Relaxed structures: RbLaO2

Hydrostatic pressure was applied to RbLaO2. The atoms and the lattice relaxed at each pressure.

RbLaO2 (R-3m), relaxed in AM05 (Quantum ESPRESSO):
{"group": "R-3m", "cell": {"a": 3.726, "c": 19.588}, "sites": [["La", "3b", 0, 0, 0.5], ["O", "6c", 0, 0, 0.227], ["Rb", "3a", 0, 0, 0]]}

RbLaO2 (R-3m), relaxed in LDA (CP2K):
{"group": "R-3m", "cell": {"a": 3.694, "c": 19.177}, "sites": [["La", "3b", 0, 0, 0.5], ["O", "6c", 0, 0, 0.2281], ["Rb", "3a", 0, 0, 0]]}

RbLaO2 (R-3m), at 2.5 GPa, relaxed in PBEsol (VASP):
{"group": "R-3m", "cell": {"a": 3.682, "c": 19.074}, "sites": [["La", "3b", 0, 0, 0.5], ["O", "6c", 0, 0, 0.2283], ["Rb", "3a", 0, 0, 0]]}

RbLaO2 (R-3m), at 2.5 GPa, relaxed in AM05 (Quantum ESPRESSO):
{"group": "R-3m", "cell": {"a": 3.694, "c": 19.236}, "sites": [["La", "3b", 0, 0, 0.5], ["O", "6c", 0, 0, 0.228], ["Rb", "3a", 0, 0, 0]]}

RbLaO2 (R-3m), at 2.5 GPa, relaxed in LDA (CP2K):
{"group": "R-3m", "cell": {"a": 3.667, "c": 18.885}, "sites": [["La", "3b", 0, 0, 0.5], ["O", "6c", 0, 0, 0.229], ["Rb", "3a", 0, 0, 0]]}

RbLaO2 (R-3m), at 5 GPa, relaxed in PBEsol (VASP):
{"group": "R-3m", "cell": {"a": 3.657, "c": 18.789}, "sites": [["La", "3b", 0, 0, 0.5], ["O", "6c", 0, 0, 0.2291], ["Rb", "3a", 0, 0, 0]]}

RbLaO2 (R-3m), at 5 GPa, relaxed in AM05 (Quantum ESPRESSO):
{"group": "R-3m", "cell": {"a": 3.667, "c": 18.936}, "sites": [["La", "3b", 0, 0, 0.5], ["O", "6c", 0, 0, 0.2289], ["Rb", "3a", 0, 0, 0]]}

RbLaO2 (R-3m), at 5 GPa, relaxed in LDA (CP2K):
{"group": "R-3m", "cell": {"a": 3.643, "c": 18.63}, "sites": [["La", "3b", 0, 0, 0.5], ["O", "6c", 0, 0, 0.2298], ["Rb", "3a", 0, 0, 0]]}

RbLaO2 (R-3m), at 7.5 GPa, relaxed in PBEsol (VASP):
{"group": "R-3m", "cell": {"a": 3.635, "c": 18.54}, "sites": [["La", "3b", 0, 0, 0.5], ["O", "6c", 0, 0, 0.2298], ["Rb", "3a", 0, 0, 0]]}

RbLaO2 (R-3m), at 7.5 GPa, relaxed in AM05 (Quantum ESPRESSO):
{"group": "R-3m", "cell": {"a": 3.644, "c": 18.674}, "sites": [["La", "3b", 0, 0, 0.5], ["O", "6c", 0, 0, 0.2296], ["Rb", "3a", 0, 0, 0]]}

RbLaO2 (R-3m), at 7.5 GPa, relaxed in LDA (CP2K):
{"group": "R-3m", "cell": {"a": 3.622, "c": 18.404}, "sites": [["La", "3b", 0, 0, 0.5], ["O", "6c", 0, 0, 0.2304], ["Rb", "3a", 0, 0, 0]]}
